Relaxed structures: ScAgCuIn

Superlattices of ScAgCuIn and ScAgCuGa were built with (001) interfaces. Each has n planes of In and then n of Ga, and n was varied. Each stands free: its atoms and lattice relaxed, so the two kinds of layer share one in-plane lattice. The two pure crystals are given unstrained, in the same structure.

ScAgCuIn (F-43m), relaxed in LDA (GPAW):
{"group": "F-43m", "cell": {"a": 6.427}, "sites": [["Ag", "4d", 0.25, 0.25, 0.75], ["Cu", "4c", 0.25, 0.25, 0.25], ["In", "4b", 0, 0, 0.5], ["Sc", "4a", 0, 0, 0]]}

ScAgCuIn (F-43m), relaxed in HSE06 (our DFT code):
{"group": "F-43m", "cell": {"a": 6.601}, "sites": [["Ag", "4d", 0.25, 0.25, 0.75], ["Cu", "4c", 0.25, 0.25, 0.25], ["In", "4b", 0, 0, 0.5], ["Sc", "4a", 0, 0, 0]]}

ScAgCuIn (F-43m), relaxed in HSE12 (our DFT code):
{"group": "F-43m", "cell": {"a": 6.596}, "sites": [["Ag", "4d", 0.25, 0.25, 0.75], ["Cu", "4c", 0.25, 0.25, 0.25], ["In", "4b", 0, 0, 0.5], ["Sc", "4a", 0, 0, 0]]}

Sc2Ag2Cu2InGa (P-4m2), 1 + 1 superlattice, relaxed in PBEsol (our DFT code):
{"group": "P-4m2", "cell": {"a": 4.518, "c": 6.464}, "sites": [["Ag", "2g", 0, 0.5, 0.2371], ["Cu", "2g", 0, 0.5, 0.7641], ["Ga", "1b", 0.5, 0.5, 0], ["In", "1d", 0, 0, 0.5], ["Sc", "1a", 0, 0, 0], ["Sc", "1c", 0.5, 0.5, 0.5]]}

Sc2Ag2Cu2InGa (P-4m2), 1 + 1 superlattice, relaxed in LDA (GPAW):
{"group": "P-4m2", "cell": {"a": 4.463, "c": 6.383}, "sites": [["Ag", "2g", 0, 0.5, 0.237], ["Cu", "2g", 0, 0.5, 0.7635], ["Ga", "1b", 0.5, 0.5, 0], ["In", "1d", 0, 0, 0.5], ["Sc", "1a", 0, 0, 0], ["Sc", "1c", 0.5, 0.5, 0.5]]}

Sc2Ag2Cu2InGa (P-4m2), 1 + 1 superlattice, relaxed in HSE06 (our DFT code):
{"group": "P-4m2", "cell": {"a": 4.582, "c": 6.545}, "sites": [["Ag", "2g", 0, 0.5, 0.2382], ["Cu", "2g", 0, 0.5, 0.7625], ["Ga", "1b", 0.5, 0.5, 0], ["In", "1d", 0, 0, 0.5], ["Sc", "1a", 0, 0, 0], ["Sc", "1c", 0.5, 0.5, 0.5]]}

Sc2Ag2Cu2InGa (P-4m2), 1 + 1 superlattice, relaxed in HSE12 (our DFT code):
{"group": "P-4m2", "cell": {"a": 4.578, "c": 6.545}, "sites": [["Ag", "2g", 0, 0.5, 0.2384], ["Cu", "2g", 0, 0.5, 0.7622], ["Ga", "1b", 0.5, 0.5, 0], ["In", "1d", 0, 0, 0.5], ["Sc", "1a", 0, 0, 0], ["Sc", "1c", 0.5, 0.5, 0.5]]}

Sc2Ag2Cu2InGa (P-4m2), 2 + 2 superlattice, relaxed in r2SCAN (our DFT code):
{"group": "P-4m2", "cell": {"a": 4.56, "c": 12.989}, "sites": [["Ag", "1b", 0.5, 0.5, 0], ["Ag", "1c", 0.5, 0.5, 0.5], ["Ag", "2e", 0, 0, 0.2387], ["Cu", "1a", 0, 0, 0], ["Cu", "1d", 0, 0, 0.5], ["Cu", "2f", 0.5, 0.5, 0.238], ["Ga", "2g", 0, 0.5, 0.8786], ["In", "2g", 0, 0.5, 0.3708], ["Sc", "2g", 0, 0.5, 0.1186], ["Sc", "2g", 0, 0.5, 0.6313]]}

Sc2Ag2Cu2InGa (P-4m2), 2 + 2 superlattice, relaxed in PBEsol (our DFT code):
{"group": "P-4m2", "cell": {"a": 4.528, "c": 12.878}, "sites": [["Ag", "1b", 0.5, 0.5, 0], ["Ag", "1c", 0.5, 0.5, 0.5], ["Ag", "2e", 0, 0, 0.2389], ["Cu", "1a", 0, 0, 0], ["Cu", "1d", 0, 0, 0.5], ["Cu", "2f", 0.5, 0.5, 0.2382], ["Ga", "2g", 0, 0.5, 0.8786], ["In", "2g", 0, 0.5, 0.3708], ["Sc", "2g", 0, 0.5, 0.1189], ["Sc", "2g", 0, 0.5, 0.6309]]}

Sc2Ag2Cu2InGa (P-4m2), 2 + 2 superlattice, relaxed in HSE06 (our DFT code):
{"group": "P-4m2", "cell": {"a": 4.585, "c": 13.074}, "sites": [["Ag", "1b", 0.5, 0.5, 0], ["Ag", "1c", 0.5, 0.5, 0.5], ["Ag", "2e", 0, 0, 0.2393], ["Cu", "1a", 0, 0, 0], ["Cu", "1d", 0, 0, 0.5], ["Cu", "2f", 0.5, 0.5, 0.2388], ["Ga", "2g", 0, 0.5, 0.8787], ["In", "2g", 0, 0.5, 0.3709], ["Sc", "2g", 0, 0.5, 0.1189], ["Sc", "2g", 0, 0.5, 0.6311]]}

Sc2Ag2Cu2InGa (P-4m2), 3 + 3 superlattice, relaxed in r2SCAN (our DFT code):
{"group": "P-4m2", "cell": {"a": 4.562, "c": 19.469}, "sites": [["Ag", "2g", 0, 0.5, 0.239], ["Ag", "2g", 0, 0.5, 0.5866], ["Ag", "2g", 0, 0.5, 0.92], ["Cu", "2g", 0, 0.5, 0.08], ["Cu", "2g", 0, 0.5, 0.4134], ["Cu", "2g", 0, 0.5, 0.7614], ["Ga", "1a", 0, 0, 0], ["Ga", "2f", 0.5, 0.5, 0.1607], ["In", "1c", 0.5, 0.5, 0.5], ["In", "2e", 0, 0, 0.3272], ["Sc", "1b", 0.5, 0.5, 0], ["Sc", "1d", 0, 0, 0.5], ["Sc", "2e", 0, 0, 0.1591], ["Sc", "2f", 0.5, 0.5, 0.3256]]}

Sc2Ag2Cu2InGa (P-4m2), 3 + 3 superlattice, relaxed in PBEsol (our DFT code):
{"group": "P-4m2", "cell": {"a": 4.528, "c": 19.311}, "sites": [["Ag", "2g", 0, 0.5, 0.2392], ["Ag", "2g", 0, 0.5, 0.5865], ["Ag", "2g", 0, 0.5, 0.9199], ["Cu", "2g", 0, 0.5, 0.0801], ["Cu", "2g", 0, 0.5, 0.4135], ["Cu", "2g", 0, 0.5, 0.7612], ["Ga", "1a", 0, 0, 0], ["Ga", "2f", 0.5, 0.5, 0.1609], ["In", "1c", 0.5, 0.5, 0.5], ["In", "2e", 0, 0, 0.3273], ["Sc", "1b", 0.5, 0.5, 0], ["Sc", "1d", 0, 0, 0.5], ["Sc", "2e", 0, 0, 0.1594], ["Sc", "2f", 0.5, 0.5, 0.326]]}

Sc2Ag2Cu2InGa (P-4m2), 3 + 3 superlattice, relaxed in HSE06 (our DFT code):
{"group": "P-4m2", "cell": {"a": 4.587, "c": 19.594}, "sites": [["Ag", "2g", 0, 0.5, 0.2395], ["Ag", "2g", 0, 0.5, 0.5866], ["Ag", "2g", 0, 0.5, 0.9199], ["Cu", "2g", 0, 0.5, 0.08], ["Cu", "2g", 0, 0.5, 0.4134], ["Cu", "2g", 0, 0.5, 0.7607], ["Ga", "1a", 0, 0, 0], ["Ga", "2f", 0.5, 0.5, 0.1608], ["In", "1c", 0.5, 0.5, 0.5], ["In", "2e", 0, 0, 0.3274], ["Sc", "1b", 0.5, 0.5, 0], ["Sc", "1d", 0, 0, 0.5], ["Sc", "2e", 0, 0, 0.1594], ["Sc", "2f", 0.5, 0.5, 0.3259]]}

ScAgCuGa (F-43m), relaxed in PBEsol (our DFT code):
{"group": "F-43m", "cell": {"a": 6.313}, "sites": [["Ag", "4d", 0.25, 0.25, 0.75], ["Cu", "4c", 0.25, 0.25, 0.25], ["Ga", "4b", 0, 0, 0.5], ["Sc", "4a", 0, 0, 0]]}

ScAgCuGa (F-43m), relaxed in LDA (GPAW):
{"group": "F-43m", "cell": {"a": 6.24}, "sites": [["Ag", "4d", 0.25, 0.25, 0.75], ["Cu", "4c", 0.25, 0.25, 0.25], ["Ga", "4b", 0, 0, 0.5], ["Sc", "4a", 0, 0, 0]]}

ScAgCuGa (F-43m), relaxed in HSE06 (our DFT code):
{"group": "F-43m", "cell": {"a": 6.397}, "sites": [["Ag", "4d", 0.25, 0.25, 0.75], ["Cu", "4c", 0.25, 0.25, 0.25], ["Ga", "4b", 0, 0, 0.5], ["Sc", "4a", 0, 0, 0]]}

ScAgCuGa (F-43m), relaxed in HSE12 (our DFT code):
{"group": "F-43m", "cell": {"a": 6.392}, "sites": [["Ag", "4d", 0.25, 0.25, 0.75], ["Cu", "4c", 0.25, 0.25, 0.25], ["Ga", "4b", 0, 0, 0.5], ["Sc", "4a", 0, 0, 0]]}
